Relaxed structures: SnH2F2

In SnH2F2, one Sn atom in 6 was replaced by Ga, In or Bi. All runs used one cell of 30 atoms, in which the atoms and the lattice relaxed.

SnH2F2 (P21), relaxed in rVV10:
{"group": "P2_1", "cell": {"a": 5.241, "b": 5.229, "c": 5.694, "beta": 107.21}, "sites": [["F", "2a", 0.0588, 0.6437, 0.619], ["F", "2a", 0.4946, 0.3144, 0.5846], ["H", "2a", 0.4064, 0.1615, 0.9581], ["H", "2a", 0.4367, 0.076, 0.0692], ["Sn", "2a", 0.1795, 0.5006, 0.3193]]}

Ga substituting for Sn in SnH2F2 (P21), 1 in 6, spin-polarized, relaxed in rVV10:
30
Lattice="5.108 5.0783 -0.0819 1.6927 -5.049 -5.4051 -3.6307 5.3195 -5.6589" pbc="T T T"
F 0.013 1.597 -9.062
F 2.307 3.575 -8.959
Ga -1.447 0.09 -8.912
F -0.561 4.223 -8.169
F 2.591 6.213 -7.808
F 2.46 0.9 -7.665
F -0.321 -0.713 -7.591
Sn 0.998 2.687 -7.498
Sn 1.223 -2.455 -7.163
H -0.375 5.778 -6.316
H 3.536 3.215 -5.86
H -0.578 0.548 -5.751
H 3.873 -1.691 -5.721
H 4.847 0.389 -5.662
H -1.395 3.748 -5.673
H -0.541 6.104 -5.658
H 3.774 -2.192 -5.17
H -0.639 1.05 -5.194
H 3.605 2.816 -5.227
H -1.332 3.27 -5.096
H 4.935 0.781 -5.024
Sn 2.004 0.144 -3.867
Sn 1.928 5.162 -3.856
F 0.556 -1.675 -3.68
F 0.662 3.275 -3.428
F 3.358 6.86 -3.314
F 3.529 1.626 -3.062
F 3.136 4.284 -2.347
F 0.797 0.699 -2.189
Sn 4.844 2.817 -1.895

In substituting for Sn in SnH2F2 (P21), 1 in 6, spin-polarized, relaxed in rVV10:
30
Lattice="5.215 5.1826 -0.113 1.7697 -5.1649 -5.3421 -3.5498 5.3039 -5.4074" pbc="T T T"
In -1.367 0.013 -8.931
F 2.479 3.41 -8.852
F 0.146 1.673 -8.735
F -0.242 4.299 -7.792
F 2.604 6.101 -7.564
F -0.087 -0.883 -7.475
F 2.712 0.86 -7.479
Sn 1.289 2.67 -7.243
Sn 1.312 -2.627 -7.014
H -0.349 5.77 -5.941
H 3.954 -1.718 -5.732
H -0.456 0.494 -5.717
H 3.879 3.404 -5.712
H 4.867 0.365 -5.579
H -1.214 3.679 -5.575
H -0.472 6.184 -5.326
H 3.857 -2.185 -5.151
H -0.589 0.978 -5.157
H 3.813 2.942 -5.122
H 4.831 0.801 -4.967
H -1.212 3.206 -4.99
Sn 2.068 0.059 -3.737
Sn 2.065 5.172 -3.728
F 0.725 -1.826 -3.429
F 3.547 6.904 -3.326
F 0.766 3.313 -3.228
F 3.551 1.712 -3.107
F 3.344 4.357 -2.255
F 0.908 0.668 -2.07
Sn 4.912 2.692 -1.805
